Crystal record: Cr5PtNi4 (P4/mmm)

This crystal was modelled from Fe5PtNi4 (P4/mmm; itself made from NiFe by substitution) by replacing Fe by Cr.

Method
The geometry is from PBEsol (420 eV cutoff) under symmetry constraints. Values from the machine-learned potential SevenNet-0 follow a separate relaxation.

Computing times, on virtual CPUs of a shared Intel Xeon (Granite Rapids) server
Method | k-points | One run
PBEsol | 12×12×2 | 3.7 min on 2 CPUs
SevenNet-0 | n/a | under 1 s on 1 CPU
One run is the wall time to compute the 10-atom cell from scratch, at fixed geometry with those k-points, plus any analysis of its bands, orbitals and charges, which differs between methods.

The density of states is a broadened average over interpolated bands, and can be 20% or more from the value at the Fermi level itself. The spins were started parallel, and another order may lie lower.

Structure
{"space_group": "P4/mmm (No. 123)", "abc_angstrom": [2.488, 2.488, 18.227], "angles": [90, 90, 90], "sites": [["Cr", "2g", 0, 0, 0.1955], ["Cr", "1a", 0, 0, 0], ["Cr", "2g", 0, 0, 0.3906], ["Ni", "2h", 0.5, 0.5, 0.0976], ["Ni", "2h", 0.5, 0.5, 0.2936], ["Pt", "1d", 0.5, 0.5, 0.5]]}

Properties
Formation energy (eV/atom): PBEsol gives 0.057, SevenNet-0 gives 0.019
Spin moment per atom (μB): PBEsol gives 0.18
Volume per atom (Å³): PBEsol gives 11.29, SevenNet-0 gives 11.84
Bulk modulus (GPa): SevenNet-0 gives 244
Density of states at E_F (states/eV per atom): PBEsol gives 1.35

It has no band gap in PBEsol, and the states at the Fermi level are mainly Cr d and Ni d.

Stability
At 0 K, SevenNet-0 finds no imaginary vibration at the zone centre. In PBEsol it is unstable against its elements.